Monoclinic HfZrPtTe5S from first principles

This crystal was modelled from HfZrPtSe6 (Cm; itself made from PtSe2 by substitution) by replacing Se by S, then replacing 83.3% of the S by Te in an ordered pattern.

Method
r2SCAN+rVV10: meta-GGA DFT (our DFT code), gave the structure
HSE06: hybrid DFT (our DFT code), at the r2SCAN+rVV10 geometry
rVV10: plane-wave DFT (our DFT code), relaxed for itself
vdW-DF-cx: plane-wave DFT (VASP), at the r2SCAN+rVV10 geometry

Computing times, on virtual CPUs of a shared AMD EPYC server
Method | k-points | One run
r2SCAN+rVV10 (our DFT code) | 9×9×4 | 2.7 min on 2 CPUs
r2SCAN+rVV10 (VASP) | 9×9×4 | not given
rVV10 (our DFT code) | 9×9×4 | 3.8 min on 1 CPU
vdW-DF-cx (VASP) | 9×9×4 | not given
OFR2 (VASP) | 9×9×4 | not given
HSE06 (our DFT code) | 9×9×4 | 1.8 min on 16 CPUs
One run is the wall time to compute the 9-atom cell from scratch, at fixed geometry with those k-points, plus any analysis of its bands, orbitals and charges, which differs between methods.

Spin-orbit coupling is left out of the properties listed below, though the crystal holds Pt and Te. The formation energy's elemental references include the S8 molecule.

Structure
The crystal is monoclinic (Cm). Its primitive cell in POSCAR format:
HfZrPtTe5S
1.0
7.8178 -1.9556 -0.138
7.8178 1.9556 -0.138
-2.5219 0 8.4125
Te S Zr Hf Pt
5 1 1 1 1
Direct
0.1692 0.1692 0.1085
0.806 0.806 0.8839
0.1376 0.1376 0.5575
0.8644 0.8644 0.4447
0.4838 0.4838 0.1761
0.517 0.517 0.8074
0.3565 0.3565 0.6931
0.6762 0.6762 0.3568
0.9893 0.9893 0.9721

Properties
Band gap (eV): r2SCAN+rVV10 gives 0.21, HSE06 gives 0.45, rVV10 gives 0.07, vdW-DF-cx gives 0.02
Formation energy (eV/atom): r2SCAN+rVV10 gives −0.820, rVV10 gives −0.664
Volume per atom (Å³): r2SCAN+rVV10 gives 28.43, rVV10 gives 29.03

Stability
Its r2SCAN+rVV10 energy of mixing from HfZrPtS6 and HfZrPtTe6 in the Cm structure is +40 meV/atom.